Monoclinic Ti2NbMo5 from first principles

The starting structure is that of Mo (Im-3m), with 1/4 of the Mo replaced by Ti and 1/8 of the Mo replaced by Nb in one ordered arrangement.

Method
We optimised the atoms and lattice with plane-wave r2SCAN in our DFT code, keeping the symmetry. For comparison we relaxed it with the hybrid HSE06 (our DFT code) and PBEsol (our DFT code).

Computing times, on virtual CPUs of a shared AMD EPYC server
Method | k-points | One run
r2SCAN (our DFT code) | 8×8×8 | 91 s on 1 CPU
PBEsol (our DFT code) | 8×8×8 | 55 s on 1 CPU
OFR2 (VASP) | 8×8×8 | not given
r2SCAN+SOC (our DFT code) | 8×8×8 | 96 s on 8 CPUs
HSE06 (our DFT code) | 7×7×7 | 48 s on 8 CPUs
One run is the wall time to compute the 8-atom cell from scratch, at fixed geometry with those k-points, plus any analysis of its bands, orbitals and charges, which differs between methods.

The resistivity is only the part that phonons cause in a perfect, ordered crystal, by the Boltzmann equation with harmonic phonons and no thermal expansion. In tests, half of 74 compounds measured 1.1 to 2 times r2SCAN's value, or 1.2 to 2.1 times PBEsol's, in part from their defects. A quarter measured more, carbides often several times as much, and a few about a third less than was computed. The mean over directions is the inverse of the mean conductivity, and is near a polycrystal's value. HSE06 tends to make a metal's bands too wide and its moments too large, so a GGA is often nearer to measurement.

Structure
data_Ti2NbMo5
_symmetry_space_group_name_H-M 'C2/m'
_symmetry_Int_Tables_number 12
_cell_length_a 6.334
_cell_length_b 8.805
_cell_length_c 5.502
_cell_angle_alpha 90
_cell_angle_beta 123.85
_cell_angle_gamma 90
loop_
_atom_site_label
_atom_site_fract_x
_atom_site_fract_y
_atom_site_fract_z
Ti1 0 0.5 0
Ti2 0 0 0.5
Nb1 0 0.5 0.5
Mo1 0 0 0
Mo2 0.25 0.25 0
Mo3 0.25 0.25 0.5

Properties
Method | Formation energy (eV/atom) | Volume per atom (Å³) | Resistivity from phonons at 300 K (mean over directions), in μΩ cm | Bulk modulus (GPa)
r2SCAN | −0.087 | 15.93 | 14.09 | n/a
HSE06 | −0.058 | 15.73 | n/a | 223
PBEsol | −0.099 | 15.55 | 11.97 | 222

It has no band gap in r2SCAN, and the states at the Fermi level are mainly Mo d and Ti d. It has none in HSE06 either.

Stability
At 0 K, r2SCAN finds no imaginary vibration in a supercell of 64 atoms.